Relaxed structures: SnGe5SSe5

In SnGe5SSe5, one Se atom in 10 (site 5 of 5) was replaced by P or Te. All runs used one cell of 24 atoms, in which the atoms and the lattice relaxed.

SnGe5SSe5 (Pm), relaxed in rSCAN (VASP):
{"group": "Pm", "cell": {"a": 6.832, "b": 3.941, "c": 10.704, "beta": 90.04}, "sites": [["Ge", "1a", 0.5033, 0, 0.0131], ["Ge", "1a", 0.8315, 0, 0.6878], ["Ge", "1b", 0.3345, 0.5, 0.6873], ["Ge", "1b", 0.6623, 0.5, 0.3679], ["Ge", "1b", 0.9966, 0.5, 0.0175], ["S", "1a", 0.5128, 0, 0.4811], ["Se", "1a", 0.1672, 0, 0.81], ["Se", "1a", 0.8308, 0, 0.1425], ["Se", "1b", 0.3344, 0.5, 0.1366], ["Se", "1b", 0.6638, 0.5, 0.8138], ["Se", "1b", 0.9879, 0.5, 0.4924], ["Sn", "1a", 0.1748, 0, 0.35]]}

P substituting for Se (site 5 of 5) in SnGe5SSe5 (Pm), 1 in 10, relaxed in r2SCAN (VASP):
24
Lattice="0 7.7805 0 -6.7609 3.8903 -0.0018 -0.0024 -3.8903 10.5809" pbc="T T T"
Se -2.26 3.881 1.925
Se -2.26 7.79 1.925
Se -5.645 5.835 2.008
Se -5.626 9.726 2.035
Ge -1.14 1.945 3.313
Ge -4.507 3.87 3.346
Ge -1.108 5.835 3.309
Ge -4.507 7.801 3.346
Se -0.079 -0.01 5.374
Se -0.079 3.9 5.374
S -3.321 1.945 5.576
S -3.301 5.835 5.574
Ge -2.283 -0.027 6.814
Ge -2.283 3.917 6.814
Sn -5.592 5.835 6.904
Sn -5.627 1.945 6.966
P -1.139 -1.945 9.007
Se -1.168 1.945 9.037
Se -4.482 0.005 9.055
Se -4.482 3.885 9.055
Ge -3.202 -1.945 10.33
Ge -0.099 -0.119 10.311
Ge -0.099 4.009 10.311
Ge -3.351 1.945 10.405

P substituting for Se (site 5 of 5) in SnGe5SSe5 (Pm), 1 in 10, relaxed in PBEsol (GPAW):
24
Lattice="0 7.7318 0 -6.7758 3.8659 -0.0173 0.022 -3.8659 9.9176" pbc="T T T"
Se -2.265 3.856 1.74
Se -2.265 7.741 1.74
Se -5.66 5.799 1.793
Se -5.634 9.665 1.788
Ge -1.149 1.933 3.244
Ge -4.515 3.82 3.186
Ge -1.077 5.799 3.176
Ge -4.515 7.777 3.186
Se -0.076 -0.01 4.961
Se -0.076 3.876 4.961
S -3.307 1.933 5.068
S -3.284 5.799 5.104
Ge -2.276 -0.068 6.468
Ge -2.276 3.934 6.468
Sn -5.558 5.799 6.514
Sn -5.582 1.933 6.561
P -1.154 -1.933 8.329
Se -4.461 -0.001 8.444
Se -1.172 1.933 8.395
Se -4.461 3.867 8.444
Ge -0.093 -0.12 9.713
Ge -0.093 3.986 9.713
Ge -3.167 -1.933 9.779
Ge -3.335 1.933 9.897

Te substituting for Se (site 5 of 5) in SnGe5SSe5 (Pm), 1 in 10, relaxed in r2SCAN (VASP):
24
Lattice="0 7.9186 0 -6.8542 3.9593 0.0092 -0.0182 -3.9593 10.8011" pbc="T T T"
Se -2.309 3.961 2.038
Se -2.309 7.917 2.038
Se -5.704 5.939 2.064
Se -5.714 9.898 2.116
Ge -1.166 1.98 3.359
Ge -4.557 3.965 3.39
Ge -1.169 5.939 3.383
Ge -4.557 7.913 3.39
Se -0.083 -0.004 5.497
S -3.325 1.98 5.495
Se -0.083 3.964 5.497
S -3.339 5.939 5.609
Ge -2.324 -0.004 6.774
Ge -2.324 3.964 6.774
Sn -5.6 1.98 6.957
Sn -5.673 5.939 7.039
Te -1.207 -1.98 9.152
Se -1.175 1.98 9.295
Se -4.595 -0.004 9.375
Se -4.595 3.963 9.375
Ge -3.438 1.98 10.692
Ge -6.868 4.021 10.653
Ge -3.52 5.939 10.712
Ge -6.868 7.857 10.653

Te substituting for Se (site 5 of 5) in SnGe5SSe5 (Pm), 1 in 10, relaxed in PBEsol (GPAW) (doubtful: it relaxed to a cell whose proportions differ from the given one's by over 8%):
24
Lattice="0 7.908 0 -6.8591 3.954 -0.001 -0.0032 -3.954 9.9706" pbc="T T T"
Ge -3.494 9.885 0.023
Se -2.312 3.958 1.787
Se -5.704 5.931 1.824
Se -2.312 7.904 1.787
Se -5.722 9.885 1.89
Ge -1.167 1.977 3.202
Ge -4.549 3.965 3.201
Ge -1.187 5.931 3.231
Ge -4.549 7.897 3.201
Se -0.092 0 4.986
S -3.316 1.977 4.98
Se -0.092 3.954 4.986
S -3.335 5.931 5.069
Ge -2.336 0.002 6.338
Ge -2.336 3.952 6.338
Sn -5.578 1.977 6.488
Sn -5.659 5.931 6.565
Te -1.203 -1.977 8.398
Se -1.178 1.977 8.466
Se -4.558 -0.002 8.551
Se -4.558 3.956 8.551
Ge -6.85 4.025 9.893
Ge -6.85 7.837 9.893
Ge -3.412 1.977 9.955

Te substituting for Se (site 5 of 5) in SnGe5SSe5 (Pm), 1 in 10, relaxed in rSCAN (VASP):
24
Lattice="0 7.9266 0 -6.8605 3.9633 0.0096 -0.0188 -3.9633 10.7799" pbc="T T T"
Se -2.313 3.965 2.033
Se -2.313 7.925 2.033
Se -5.71 5.945 2.062
Se -5.721 9.908 2.114
Ge -1.166 1.982 3.354
Ge -4.562 3.969 3.389
Ge -1.171 5.945 3.38
Ge -4.562 7.921 3.389
Se -0.082 -0.004 5.488
S -3.333 1.982 5.489
Se -0.082 3.967 5.488
S -3.348 5.945 5.598
Ge -2.329 -0.004 6.763
Ge -2.329 3.967 6.763
Sn -5.606 1.982 6.946
Sn -5.677 5.945 7.029
Te -1.208 -1.982 9.135
Se -4.599 -0.004 9.346
Se -1.174 1.982 9.271
Se -4.599 3.967 9.346
Ge -6.871 4.027 10.633
Ge -6.871 7.863 10.633
Ge -3.439 1.982 10.665
Ge -3.524 5.945 10.688
